Trigonal KBa2TlI6 from first principles

The starting structure is a calculated one from the Alexandria database (agm004963207).

Structure relaxed by r2SCAN in our DFT code. Also run on that structure: the hybrid HSE06 (VASP). Relaxed separately: PBEsol (our DFT code).

Computing times, on virtual CPUs of a shared Intel Xeon server
Method | k-points | One run
r2SCAN (our DFT code) | 4×4×4 | 2.8 min on 2 CPUs
PBEsol (our DFT code) | 4×4×4 | 1.8 min on 1 CPU
r2SCAN+D4 (our DFT code) | 4×4×4 | 1.7 min on 4 CPUs
HISS (our DFT code) | 2×2×2 | 1.8 min on 2 CPUs
HSE06 (VASP) | 2×2×2 | not given
HSE06+BSE (VASP) | 3×3×3 | not given
One run is the wall time to compute the 10-atom cell from scratch, at fixed geometry with those k-points, plus any analysis of its bands, orbitals and charges, which differs between methods. The time of a method with +BSE in its name includes its semilocal bands and screening, but not the run whose gap it borrows.

Spin-orbit coupling is left out of the properties listed below, though the crystal holds I and Tl. The formation energy's elemental references include the I2 molecule.

The crystal is trigonal (R3). Its primitive cell in POSCAR format:
KBa2TlI6
1.0
4.4351 2.5606 7.7148
-4.4351 2.5606 7.7148
0 -5.1213 7.7148
K I Ba Tl
1 6 2 1
Direct
0.0004 0.0004 0.0004
0.4099 0.8141 0.0932
0.8141 0.0932 0.4099
0.0932 0.4099 0.8141
0.3135 0.908 0.5939
0.908 0.5939 0.3135
0.5939 0.3135 0.908
0.7037 0.7037 0.7037
0.2034 0.2034 0.2034
0.5021 0.5021 0.5021

K has 6 I at 3.51 to 3.60 Å; Ba has 6 I at 3.44 to 3.49 Å; Tl has 6 I at 3.52 to 3.56 Å.

At 0 K, r2SCAN finds a vibration that is very soft or unstable.

Band gap (eV): r2SCAN gives 4.34, HSE06 gives 4.75, PBEsol gives 3.83
Formation energy (eV/atom): r2SCAN gives −1.849, PBEsol gives −1.645
Volume per atom (Å³): r2SCAN gives 52.57, PBEsol gives 49.79
Bulk modulus (GPa): PBEsol gives 13
Harmonic-mean electron mass (m_e): r2SCAN gives 1.257
Harmonic-mean hole mass (m_e): r2SCAN gives 5.07, PBEsol gives 3.77

In r2SCAN the gap is nearly direct; the valence edge is mainly I p. Excitons were added by the Bethe-Salpeter equation (HSE06+BSE, in VASP), on r2SCAN bands moved rigidly to the gap of HSE06. In tests, such excitons' binding energies lay 10 to 90% above those of published calculations. The ions are held still. In a polar crystal their screening weakens the real binding, at times severalfold if it is well under 1 eV. The equation's k-mesh and limited bands can put its refractive index 5% off, or 10% near the absorption edge. HSE06's gap is often 1 to 3 eV too narrow in a wide-gap crystal, and about 1 eV in a thin film, which puts the excitons too low by as much, and an index up to 15% too high. In HSE06+BSE, the lowest direct exciton's binding energy is 1.03 eV, the lowest bright exciton's energy is 3.74 eV and the mean refractive index at 589 nm is 2.11. The binding energy counts from the smallest direct gap, and that exciton is bright.